Relaxed structures from a DFT study of interstitial Al in CdS (P63mc)

They can include metastable forms and reference structures, such as a clean host or a free molecule. Learned potentials proposed many of the starting structures, and made any amorphous part.

A periodic cell (AlCd24S24, charge +3), relaxed in DD-RSH-CAM:
49
Lattice="8.2872 0 -6.7361 -4.1436 7.1769 -6.7361 4.1436 7.1769 6.7361" pbc="T T T"
Cd 2.155 8.303 -10.086
S 3.984 4.601 -7.702
S 2.144 8.324 -7.556
S 6.341 8.267 -7.491
Cd 1.97 5.91 -6.797
Cd 5.804 5.87 -6.795
Cd -2.003 6.021 -6.716
Cd 0.083 9.483 -6.678
Cd 4.204 9.526 -6.723
Cd 8.211 7.132 -5.634
S 2.163 5.962 -4.25
S 6.327 5.977 -4.254
S 8.354 9.403 -4.332
S 8.384 2.286 -4.207
S 4.27 2.368 -4.201
S -1.997 5.898 -4.171
S 4.152 9.552 -4.196
S 6.245 13.106 -4.234
S 0.059 9.536 -4.137
Cd 0.139 11.945 -3.464
Cd 8.318 11.927 -3.492
Cd 2.198 1.184 -3.363
Cd 8.374 4.607 -3.36
Cd 4.143 4.717 -3.397
Cd -1.993 8.281 -3.356
Cd 2.132 8.31 -3.363
Cd 4.171 11.944 -3.375
Cd 0.122 4.821 -3.324
Cd 6.163 8.424 -3.284
S 8.352 4.737 -0.872
S 10.457 8.407 -0.865
S 0.035 12.106 -0.945
S 2.156 1.213 -0.833
S 4.093 4.79 -0.81
S 6.239 8.312 -0.811
S 4.076 11.844 -0.848
S 0.282 4.959 -0.687
S 2.108 8.086 -0.73
Cd 0.06 9.81 -0.183
Al 2.291 5.88 -0.092
Cd 0.113 2.406 0.005
Cd 6.293 5.934 -0.028
Cd 10.362 6.025 -0.008
Cd 8.336 9.445 0.021
Cd 4.195 9.501 0.07
S 2.099 5.985 2.223
S 6.287 5.998 2.481
S 4.278 9.607 2.588
Cd 2.255 8.413 3.377

A periodic cell (AlCd24S24, charge +2, net moment 1 μB), relaxed in DD-RSH-CAM:
49
Lattice="8.2872 0 -6.7361 -4.1436 7.1769 -6.7361 4.1436 7.1769 6.7361" pbc="T T T"
Cd 4.186 4.846 -10.148
Cd 2.134 8.35 -10.107
S 4.126 4.693 -7.626
S 6.277 8.316 -7.58
S 2.1 8.363 -7.577
Cd 2.063 5.949 -6.802
Cd 6.132 5.851 -6.85
Cd 4.191 9.519 -6.756
Cd -1.991 5.949 -6.728
Cd 0.032 9.51 -6.693
Cd 6.227 13.144 -6.75
Cd 8.211 7.21 -5.365
S 8.359 2.318 -4.253
S 2.131 5.951 -4.267
S 4.224 2.384 -4.2
S -1.983 5.933 -4.19
S 6.233 5.941 -4.168
S 0.089 9.52 -4.161
S 4.167 9.559 -4.219
S 8.346 9.567 -4.238
S 6.252 13.148 -4.23
Cd 2.175 1.153 -3.385
Cd 8.331 4.634 -3.365
Cd 0.104 4.769 -3.389
Cd -2.002 8.33 -3.396
Cd 2.159 8.292 -3.384
Cd 0.14 11.92 -3.438
Cd 4.2 11.944 -3.379
Cd 4.099 4.729 -3.345
Cd 6.171 8.43 -3.284
S 2.156 1.142 -0.855
S 8.316 4.744 -0.868
S 10.436 8.361 -0.865
S 4.158 11.858 -0.85
S 0.046 12.021 -0.911
S 0.251 4.833 -0.788
S 4.004 4.822 -0.759
S 2.139 8.095 -0.778
S 6.272 8.324 -0.807
Cd 0.054 9.683 -0.177
Al 2.154 5.905 -0.054
Cd 0.11 2.339 -0.044
Cd 6.24 5.934 -0.032
Cd 4.2 9.49 0.014
Cd 8.352 9.503 0.012
S 2.161 5.934 2.279
S 6.298 5.964 2.485
S 4.251 9.554 2.538
Cd 2.212 8.414 3.374

A periodic cell (AlCd24S24, charge +1), relaxed in DD-RSH-CAM:
49
Lattice="8.2872 0 -6.7361 -4.1436 7.1769 -6.7361 4.1436 7.1769 6.7361" pbc="T T T"
Cd 4.205 4.892 -10.105
S 4.173 4.744 -7.584
S 6.24 8.346 -7.641
S 2.076 8.389 -7.594
Cd 6.21 5.896 -6.797
Cd 2.082 5.97 -6.815
Cd 4.185 9.538 -6.792
Cd 6.236 13.119 -6.759
Cd 4.217 2.358 -6.73
Cd 0 9.538 -6.702
Cd 8.235 7.193 -5.295
S 8.351 2.361 -4.277
S 2.098 5.921 -4.29
S 4.182 2.388 -4.197
S -1.978 5.967 -4.209
S 0.138 9.483 -4.181
S 4.2 9.557 -4.25
S 8.347 9.659 -4.179
S 6.276 13.191 -4.231
S 6.142 5.905 -4.085
Cd 6.268 1.222 -3.39
Cd 0.072 4.737 -3.415
Cd 8.343 4.699 -3.39
Cd 2.21 8.257 -3.407
Cd -2 8.373 -3.432
Cd 0.206 11.866 -3.402
Cd 4.249 11.938 -3.401
Cd 4.046 4.725 -3.279
Cd 6.211 8.412 -3.309
S 2.148 1.114 -0.867
S 0.234 4.775 -0.85
S 8.291 4.769 -0.875
S 10.422 8.339 -0.871
S 4.184 11.862 -0.869
S 0.057 11.961 -0.876
S 2.176 8.111 -0.832
S 6.292 8.335 -0.813
S 3.921 4.848 -0.705
Cd 0.096 2.324 -0.072
Cd 0.063 9.599 -0.13
Cd 6.187 5.936 -0.047
Al 2.037 5.952 0.03
Cd 4.206 9.484 -0.017
Cd 2.153 13.095 -0.001
S 2.281 5.859 2.377
S 6.337 5.942 2.477
S 4.219 9.519 2.511
Cd 6.289 8.307 3.336
Cd 2.169 8.363 3.349
